Relaxed structures: MgSiB4

The Mg and Si atoms of MgSiB4 were arranged in different patterns on the sites that they share. All patterns used one cell of 24 atoms with 8 of these sites, and the atoms and the lattice relaxed.

MgSiB4 (Immm), relaxed in r2SCAN (VASP):
{"group": "Immm", "cell": {"a": 3.039, "b": 5.197, "c": 6.829}, "sites": [["B", "8l", 0, 0.3324, 0.2553], ["Mg", "2a", 0, 0, 0], ["Si", "2c", 0, 0, 0.5]]}

MgSiB4 (Immm), relaxed in PBEsol (GPAW):
{"group": "Immm", "cell": {"a": 3.033, "b": 5.209, "c": 6.777}, "sites": [["B", "8l", 0, 0.3328, 0.2466], ["Mg", "2c", 0, 0, 0.5], ["Si", "2a", 0, 0, 0]]}

MgSiB4 (Cmmm), unstable to distortion according to a learned potential, relaxed in PBEsol (GPAW):
{"group": "Cmmm", "cell": {"a": 6.034, "b": 10.459, "c": 6.763}, "sites": [["B", "8n", 0, 0.167, 0.2563], ["B", "8n", 0, 0.3332, 0.2617], ["B", "16r", 0.2475, 0.4163, 0.2601], ["Mg", "2a", 0, 0, 0], ["Mg", "2d", 0, 0, 0.5], ["Mg", "4e", 0.25, 0.25, 0], ["Si", "2b", 0, 0.5, 0], ["Si", "2c", 0, 0.5, 0.5], ["Si", "4f", 0.25, 0.25, 0.5]]}

MgSiB4 (Pmmm), relaxed in r2SCAN (VASP):
{"group": "Pmmm", "cell": {"a": 3.023, "b": 3.402, "c": 5.211}, "sites": [["B", "2r", 0, 0.5, 0.3372], ["B", "2t", 0.5, 0.5, 0.17], ["Mg", "1a", 0, 0, 0], ["Si", "1d", 0.5, 0, 0.5]]}

MgSiB4 (Pmmm), relaxed in PBEsol (GPAW):
{"group": "Pmmm", "cell": {"a": 3.021, "b": 3.387, "c": 5.217}, "sites": [["B", "2r", 0, 0.5, 0.337], ["B", "2t", 0.5, 0.5, 0.1697], ["Mg", "1a", 0, 0, 0], ["Si", "1d", 0.5, 0, 0.5]]}
